Relaxed structures: CoNi3Ge2

Biaxial strain was applied to CoNi3Ge2 in the (001) plane. Positive strain is tensile. The atoms and the rest of the lattice relaxed, so that the only stress is the imposed one.

CoNi3Ge2 (P4mm), relaxed in r2SCAN-L (VASP):
{"group": "P4mm", "cell": {"a": 3.477, "c": 6.034}, "sites": [["Co", "1b", 0.5, 0.5, 0.7055], ["Ge", "1a", 0, 0, 0.6237], ["Ge", "1b", 0.5, 0.5, 0.0865], ["Ni", "1a", 0, 0, 0.0055], ["Ni", "2c", 0, 0.5, 0.3551]]}

CoNi3Ge2 (P4mm), relaxed in LAK (VASP):
{"group": "P4mm", "cell": {"a": 3.5, "c": 6.126}, "sites": [["Co", "1b", 0.5, 0.5, 0.71], ["Ge", "1a", 0, 0, 0.6221], ["Ge", "1b", 0.5, 0.5, 0.0881], ["Ni", "1a", 0, 0, 0.0008], ["Ni", "2c", 0, 0.5, 0.3552]]}

CoNi3Ge2 (P4mm), +0.8% biaxial strain in the (001) plane, relaxed in r2SCAN (VASP):
{"group": "P4mm", "cell": {"a": 3.478, "c": 5.969}, "sites": [["Co", "1b", 0.5, 0.5, 0.7054], ["Ge", "1a", 0, 0, 0.6229], ["Ge", "1b", 0.5, 0.5, 0.0872], ["Ni", "1a", 0, 0, 0.0062], ["Ni", "2c", 0, 0.5, 0.3548]]}

CoNi3Ge2 (P4mm), +0.8% biaxial strain in the (001) plane, relaxed in PBEsol (VASP):
{"group": "P4mm", "cell": {"a": 3.463, "c": 5.964}, "sites": [["Co", "1b", 0.5, 0.5, 0.7046], ["Ge", "1a", 0, 0, 0.6236], ["Ge", "1b", 0.5, 0.5, 0.0865], ["Ni", "1a", 0, 0, 0.0068], ["Ni", "2c", 0, 0.5, 0.355]]}

CoNi3Ge2 (P4mm), +0.8% biaxial strain in the (001) plane, relaxed in LAK (VASP):
{"group": "P4mm", "cell": {"a": 3.528, "c": 6.087}, "sites": [["Co", "1b", 0.5, 0.5, 0.7084], ["Ge", "1a", 0, 0, 0.6217], ["Ge", "1b", 0.5, 0.5, 0.0883], ["Ni", "1a", 0, 0, 0.0027], ["Ni", "2c", 0, 0.5, 0.3552]]}

CoNi3Ge2 (P4mm), +1.6% biaxial strain in the (001) plane, relaxed in r2SCAN (VASP):
{"group": "P4mm", "cell": {"a": 3.506, "c": 5.926}, "sites": [["Co", "1b", 0.5, 0.5, 0.7032], ["Ge", "1a", 0, 0, 0.6227], ["Ge", "1b", 0.5, 0.5, 0.0874], ["Ni", "1a", 0, 0, 0.0084], ["Ni", "2c", 0, 0.5, 0.3549]]}

CoNi3Ge2 (P4mm), +1.6% biaxial strain in the (001) plane, relaxed in PBEsol (VASP):
{"group": "P4mm", "cell": {"a": 3.491, "c": 5.919}, "sites": [["Co", "1b", 0.5, 0.5, 0.7021], ["Ge", "1a", 0, 0, 0.6235], ["Ge", "1b", 0.5, 0.5, 0.0864], ["Ni", "1a", 0, 0, 0.0093], ["Ni", "2c", 0, 0.5, 0.355]]}

CoNi3Ge2 (P4mm), +1.6% biaxial strain in the (001) plane, relaxed in LAK (VASP):
{"group": "P4mm", "cell": {"a": 3.556, "c": 6.04}, "sites": [["Co", "1b", 0.5, 0.5, 0.7058], ["Ge", "1a", 0, 0, 0.6216], ["Ge", "1b", 0.5, 0.5, 0.0881], ["Ni", "1a", 0, 0, 0.0065], ["Ni", "2c", 0, 0.5, 0.3547]]}

CoNi3Ge2 (P4mm), +2.4% biaxial strain in the (001) plane, relaxed in r2SCAN (VASP):
{"group": "P4mm", "cell": {"a": 3.534, "c": 5.883}, "sites": [["Co", "1b", 0.5, 0.5, 0.7009], ["Ge", "1a", 0, 0, 0.6225], ["Ge", "1b", 0.5, 0.5, 0.0875], ["Ni", "1a", 0, 0, 0.0107], ["Ni", "2c", 0, 0.5, 0.3549]]}

CoNi3Ge2 (P4mm), +2.4% biaxial strain in the (001) plane, relaxed in PBEsol (VASP):
{"group": "P4mm", "cell": {"a": 3.518, "c": 5.876}, "sites": [["Co", "1b", 0.5, 0.5, 0.6996], ["Ge", "1a", 0, 0, 0.6235], ["Ge", "1b", 0.5, 0.5, 0.0864], ["Ni", "1a", 0, 0, 0.0119], ["Ni", "2c", 0, 0.5, 0.355]]}

CoNi3Ge2 (P4mm), +2.4% biaxial strain in the (001) plane, relaxed in r2SCAN-L (VASP):
{"group": "P4mm", "cell": {"a": 3.561, "c": 5.9}, "sites": [["Co", "1b", 0.5, 0.5, 0.6981], ["Ge", "1a", 0, 0, 0.6237], ["Ge", "1b", 0.5, 0.5, 0.0863], ["Ni", "1a", 0, 0, 0.0131], ["Ni", "2c", 0, 0.5, 0.355]]}

CoNi3Ge2 (P4mm), +2.4% biaxial strain in the (001) plane, relaxed in LAK (VASP):
{"group": "P4mm", "cell": {"a": 3.584, "c": 6.002}, "sites": [["Co", "1b", 0.5, 0.5, 0.704], ["Ge", "1a", 0, 0, 0.6213], ["Ge", "1b", 0.5, 0.5, 0.0887], ["Ni", "1a", 0, 0, 0.0079], ["Ni", "2c", 0, 0.5, 0.3548]]}

CoNi3Ge2 (P4mm), +2.4% biaxial strain in the (001) plane, other dimensions held, relaxed in r2SCAN (VASP):
{"group": "P4mm", "cell": {"a": 3.534, "c": 6.013}, "sites": [["Co", "1b", 0.5, 0.5, 0.7052], ["Ge", "1a", 0, 0, 0.6215], ["Ge", "1b", 0.5, 0.5, 0.0884], ["Ni", "1a", 0, 0, 0.0066], ["Ni", "2c", 0, 0.5, 0.3548]]}

CoNi3Ge2 (P4mm), +2.4% biaxial strain in the (001) plane, other dimensions held, relaxed in PBEsol (VASP):
{"group": "P4mm", "cell": {"a": 3.518, "c": 6.01}, "sites": [["Co", "1b", 0.5, 0.5, 0.7043], ["Ge", "1a", 0, 0, 0.6222], ["Ge", "1b", 0.5, 0.5, 0.0877], ["Ni", "1a", 0, 0, 0.0072], ["Ni", "2c", 0, 0.5, 0.355]]}

CoNi3Ge2 (P4mm), +2.4% biaxial strain in the (001) plane, other dimensions held, relaxed in LAK (VASP):
{"group": "P4mm", "cell": {"a": 3.584, "c": 6.125}, "sites": [["Co", "1b", 0.5, 0.5, 0.7079], ["Ge", "1a", 0, 0, 0.6202], ["Ge", "1b", 0.5, 0.5, 0.0893], ["Ni", "1a", 0, 0, 0.0034], ["Ni", "2c", 0, 0.5, 0.3553]]}
